Relaxed structures: Mg3Al2N4

Biaxial strain was applied to Mg3Al2N4 in the (010) plane. Positive strain is tensile. Indices refer to the conventional cell of the ordered crystal (C2/c). The atoms and the rest of the lattice relaxed, so that the only stress is the imposed one.

Mg3Al2N4 (C2/c), -0.75% biaxial strain in the (010) plane, relaxed in PBEsol (VASP):
{"group": "C2/c", "cell": {"a": 9.786, "b": 7.314, "c": 5.389, "beta": 90.23}, "sites": [["Al", "8f", 0.1908, 0.3758, 0.108], ["Mg", "4e", 0, 0.4002, 0.75], ["Mg", "8f", 0.1111, 0.1259, 0.5241], ["N", "8f", 0.1175, 0.1641, 0.9395], ["N", "8f", 0.143, 0.409, 0.4381]]}

Mg3Al2N4 (C2/c), -1.5% biaxial strain in the (010) plane, relaxed in PBEsol (VASP):
{"group": "C2/c", "cell": {"a": 9.712, "b": 7.367, "c": 5.348, "beta": 90.23}, "sites": [["Al", "8f", 0.1915, 0.3759, 0.1082], ["Mg", "4e", 0, 0.3993, 0.75], ["Mg", "8f", 0.1106, 0.1266, 0.5197], ["N", "8f", 0.1165, 0.1646, 0.9433], ["N", "8f", 0.1441, 0.4093, 0.4403]]}

Mg3Al2N4 (C2/c), -2.25% biaxial strain in the (010) plane, relaxed in PBEsol (VASP):
{"group": "C2/c", "cell": {"a": 9.638, "b": 7.423, "c": 5.307, "beta": 90.23}, "sites": [["Al", "8f", 0.1923, 0.3761, 0.1086], ["Mg", "4e", 0, 0.3982, 0.75], ["Mg", "8f", 0.1102, 0.1275, 0.5139], ["N", "8f", 0.1154, 0.1652, 0.9478], ["N", "8f", 0.1453, 0.4096, 0.4426]]}

Mg3Al2N4 (C2/c), -2.25% biaxial strain in the (010) plane, other dimensions held, relaxed in PBEsol (VASP):
{"group": "C2/c", "cell": {"a": 9.638, "b": 7.264, "c": 5.307, "beta": 90.23}, "sites": [["Al", "8f", 0.1912, 0.3755, 0.1093], ["Mg", "4e", 0, 0.3983, 0.75], ["Mg", "8f", 0.1107, 0.1258, 0.5185], ["N", "8f", 0.1161, 0.1638, 0.943], ["N", "8f", 0.1435, 0.4083, 0.4415]]}
